Relaxed structures: NbW2MoSe8

One point defect at a time was put into NbW2MoSe8: Se vacancy (site 1 of 4); W vacancy (site 2 of 2); Se-on-W antisite (site 2 of 2). The perfect cell has 24 atoms. Its lattice was held, and the atoms relaxed.

NbW2MoSe8 (Pmm2), relaxed in PBE+D3(BJ) (VASP):
{"group": "Pmm2", "cell": {"a": 3.316, "b": 12.617, "c": 5.748}, "sites": [["Mo", "1c", 0.5, 0, 0.1638], ["Nb", "1a", 0, 0, 0.6703], ["Se", "2g", 0, 0.1321, 0.3297], ["Se", "2g", 0, 0.3675, 0.6666], ["Se", "2h", 0.5, 0.1351, 0.8368], ["Se", "2h", 0.5, 0.3675, 0.1665], ["W", "1b", 0, 0.5, 0.3333], ["W", "1d", 0.5, 0.5, 0.8333]]}

A neutral Se vacancy (site 1 of 4) in NbW2MoSe8 (Pmm2), 24-atom cell, relaxed in PBE+D3(BJ) (VASP):
23
Lattice="6.6321 0 0 -3.3161 0 -5.7475 0 12.6168 0" pbc="T T T"
Mo 0 0.005 -4.811
Mo 3.316 0.005 -4.811
Se -0.033 4.666 -4.806
Se 3.349 4.666 -4.806
Se 0.005 7.968 -4.781
Se 3.311 7.968 -4.781
Se -1.658 1.667 -3.856
Se 1.658 1.67 -3.855
Se -1.658 10.947 -3.86
Se 1.658 10.949 -3.859
W 1.658 6.306 -3.827
W -1.658 6.308 -3.738
Nb 1.658 0.003 -1.899
Nb 4.974 -0.001 -1.9
Se 4.974 4.581 -1.91
Se 1.658 4.667 -1.871
Se 1.658 7.969 -1.918
W -0.077 6.31 -0.997
W 3.393 6.31 -0.997
Se -0.001 1.704 -0.944
Se 3.317 1.704 -0.944
Se 0 10.908 -0.941
Se 3.316 10.908 -0.941

A neutral W vacancy (site 2 of 2) in NbW2MoSe8 (Pmm2), 24-atom cell, relaxed in PBE+D3(BJ) (VASP):
{"group": "Amm2", "cell": {"a": 12.617, "b": 6.632, "c": 11.495}, "sites": [["Mo", "4d", 0, 0.2499, 0.6668], ["Nb", "2a", 0, 0, 0.4138], ["Nb", "2a", 0, 0, 0.913], ["Se", "4c", 0.132, 0, 0.5838], ["Se", "4c", 0.1322, 0, 0.0837], ["Se", "4c", 0.3691, 0, 0.4188], ["Se", "4c", 0.3704, 0, 0.9184], ["Se", "8f", 0.1356, 0.2499, 0.83], ["Se", "8f", 0.3687, 0.2493, 0.6681], ["W", "2b", 0.5, 0, 0.0893], ["W", "4e", 0.5, 0.2436, 0.3326]]}

A neutral Se-on-W antisite (site 2 of 2) in NbW2MoSe8 (Pmm2), 24-atom cell, relaxed in PBE+D3(BJ) (VASP):
{"group": "Amm2", "cell": {"a": 12.617, "b": 6.632, "c": 11.495}, "sites": [["Mo", "4d", 0, 0.2495, 0.1697], ["Nb", "2a", 0, 0, 0.4201], ["Nb", "2a", 0, 0, 0.921], ["Se", "2b", 0.5, 0, 0.5245], ["Se", "4c", 0.1331, 0, 0.5886], ["Se", "4c", 0.1337, 0, 0.0891], ["Se", "4c", 0.3388, 0, 0.3904], ["Se", "4c", 0.3739, 0, 0.9229], ["Se", "8f", 0.1335, 0.2483, 0.8347], ["Se", "8f", 0.3673, 0.2471, 0.1751], ["W", "2b", 0.5, 0, 0.0965], ["W", "4e", 0.5, 0.2251, 0.3388]]}
